Relaxed structures: Nb5Pt4Cu

Films of Nb5Pt4Cu with (110) faces were cut to different thicknesses. Each has the bulk's composition, and bare surfaces. The in-plane lattice was held at the bulk's, and all atoms relaxed.

The (110) surface of Nb5Pt4Cu (P4/mmm), 3.9 Å film, relaxed in r2SCAN:
20
Lattice="20.3235 0 0 0 3.9574 0 0 0 14.9663" pbc="T T F"
Nb 0 1.979 6.548
Pt 2.01 0 6.586
Pt 6.044 0 6.592
Pt 14.28 0 6.592
Pt 18.314 0 6.586
Nb 4.035 1.979 6.556
Nb 8.057 1.979 6.578
Nb 12.267 1.979 6.578
Nb 16.289 1.979 6.556
Cu 10.162 0 6.79
Cu 10.162 1.979 8.177
Nb 0 0 8.419
Nb 4.035 0 8.41
Nb 8.057 0 8.389
Nb 12.267 0 8.389
Nb 16.289 0 8.41
Pt 2.01 1.979 8.38
Pt 6.044 1.979 8.375
Pt 14.28 1.979 8.375
Pt 18.314 1.979 8.38

The (110) surface of Nb5Pt4Cu (P4/mmm), 3.9 Å film, relaxed in PBEsol:
20
Lattice="20.1781 0 0 0 3.9326 0 0 0 14.9663" pbc="T T F"
Pt 2.001 0 6.597
Pt 6.013 0 6.603
Pt 14.165 0 6.603
Pt 18.177 0 6.597
Nb 0 1.966 6.552
Nb 4.013 1.966 6.56
Nb 8.019 1.966 6.58
Nb 12.159 1.966 6.58
Nb 16.165 1.966 6.56
Cu 10.089 0 6.775
Cu 10.089 1.966 8.191
Nb 0 0 8.414
Nb 4.013 0 8.407
Nb 8.019 0 8.386
Nb 12.159 0 8.386
Nb 16.165 0 8.407
Pt 2.001 1.966 8.369
Pt 6.013 1.966 8.363
Pt 14.165 1.966 8.363
Pt 18.177 1.966 8.369

The (110) surface of Nb5Pt4Cu (P4/mmm), 5.9 Å film, relaxed in r2SCAN:
30
Lattice="20.3235 0 0 0 3.9574 0 0 0 16.9325" pbc="T T F"
Pt 2.018 0 6.549
Pt 18.305 0 6.549
Nb 0 1.979 6.486
Nb 4.024 1.979 6.471
Nb 16.299 1.979 6.471
Pt 6.021 0 6.56
Pt 14.303 0 6.56
Nb 8.026 1.979 6.601
Nb 12.298 1.979 6.601
Cu 10.162 0 6.753
Nb 0 0 8.466
Nb 4.023 0 8.466
Nb 8.127 0 8.466
Nb 12.197 0 8.466
Nb 16.301 0 8.466
Pt 2.011 1.979 8.466
Pt 6.047 1.979 8.466
Cu 10.162 1.979 8.466
Pt 14.276 1.979 8.466
Pt 18.312 1.979 8.466
Cu 10.162 0 10.18
Nb 8.026 1.979 10.331
Nb 12.298 1.979 10.331
Pt 2.018 0 10.384
Pt 6.021 0 10.373
Pt 14.303 0 10.373
Pt 18.305 0 10.384
Nb 0 1.979 10.447
Nb 4.024 1.979 10.461
Nb 16.299 1.979 10.461

The (110) surface of Nb5Pt4Cu (P4/mmm), 5.9 Å film, relaxed in PBEsol:
30
Lattice="20.1781 0 0 0 3.9326 0 0 0 16.9325" pbc="T T F"
Nb 0 1.966 6.497
Nb 4.002 1.966 6.486
Nb 16.176 1.966 6.486
Pt 2.007 0 6.563
Pt 5.994 0 6.576
Pt 14.184 0 6.576
Pt 18.171 0 6.563
Nb 7.986 1.966 6.608
Nb 12.192 1.966 6.608
Cu 10.089 0 6.745
Nb 0 0 8.466
Nb 4.002 0 8.466
Nb 8.084 0 8.466
Nb 12.094 0 8.466
Nb 16.176 0 8.466
Pt 1.998 1.966 8.466
Pt 6.009 1.966 8.466
Cu 10.089 1.966 8.466
Pt 14.17 1.966 8.466
Pt 18.18 1.966 8.466
Cu 10.089 0 10.187
Nb 7.986 1.966 10.324
Nb 12.192 1.966 10.324
Pt 2.007 0 10.369
Pt 5.994 0 10.357
Pt 14.184 0 10.357
Pt 18.171 0 10.369
Nb 0 1.966 10.435
Nb 4.002 1.966 10.447
Nb 16.176 1.966 10.447

The (110) surface of Nb5Pt4Cu (P4/mmm), 7.9 Å film, relaxed in r2SCAN:
40
Lattice="20.3235 0 0 0 3.9574 0 0 0 18.8988" pbc="T T F"
Nb 0 1.979 6.425
Nb 4.046 1.979 6.427
Nb 16.277 1.979 6.427
Pt 2.02 0 6.542
Pt 18.303 0 6.542
Nb 7.995 1.979 6.546
Nb 12.329 1.979 6.546
Pt 6.088 0 6.578
Pt 14.236 0 6.578
Cu 10.162 0 6.7
Nb 0 0 8.42
Nb 4.049 0 8.412
Nb 8.187 0 8.445
Nb 12.136 0 8.445
Nb 16.274 0 8.412
Cu 10.162 1.979 8.432
Pt 2.027 1.979 8.451
Pt 6.1 1.979 8.47
Pt 14.224 1.979 8.47
Pt 18.297 1.979 8.451
Pt 2.027 0 10.448
Pt 6.1 0 10.429
Pt 14.224 0 10.429
Pt 18.297 0 10.448
Cu 10.162 0 10.467
Nb 0 1.979 10.479
Nb 4.049 1.979 10.486
Nb 8.187 1.979 10.454
Nb 12.136 1.979 10.454
Nb 16.274 1.979 10.486
Cu 10.162 1.979 12.199
Pt 6.088 1.979 12.321
Pt 14.236 1.979 12.321
Nb 7.995 0 12.353
Nb 12.329 0 12.353
Pt 2.02 1.979 12.356
Pt 18.303 1.979 12.356
Nb 0 0 12.474
Nb 4.046 0 12.472
Nb 16.277 0 12.472

The (110) surface of Nb5Pt4Cu (P4/mmm), 7.9 Å film, relaxed in PBEsol:
40
Lattice="20.1781 0 0 0 3.9326 0 0 0 18.8988" pbc="T T F"
Nb 0 1.966 6.448
Nb 4.023 1.966 6.458
Nb 16.155 1.966 6.458
Pt 2.007 0 6.56
Pt 6.052 0 6.595
Pt 14.126 0 6.595
Pt 18.171 0 6.56
Nb 7.969 1.966 6.571
Nb 12.209 1.966 6.571
Cu 10.089 0 6.713
Nb 0 0 8.434
Nb 4.024 0 8.43
Nb 16.154 0 8.43
Cu 10.089 1.966 8.436
Nb 8.129 0 8.457
Nb 12.049 0 8.457
Pt 2.014 1.966 8.456
Pt 6.055 1.966 8.472
Pt 14.123 1.966 8.472
Pt 18.164 1.966 8.456
Pt 2.014 0 10.443
Pt 6.055 0 10.426
Pt 14.123 0 10.426
Pt 18.164 0 10.443
Nb 8.129 1.966 10.441
Nb 12.049 1.966 10.441
Cu 10.089 0 10.463
Nb 0 1.966 10.465
Nb 4.024 1.966 10.469
Nb 16.154 1.966 10.469
Cu 10.089 1.966 12.186
Nb 7.969 0 12.328
Nb 12.209 0 12.328
Pt 2.007 1.966 12.338
Pt 6.052 1.966 12.304
Pt 14.126 1.966 12.304
Pt 18.171 1.966 12.338
Nb 4.023 0 12.44
Nb 16.155 0 12.44
Nb 0 0 12.45
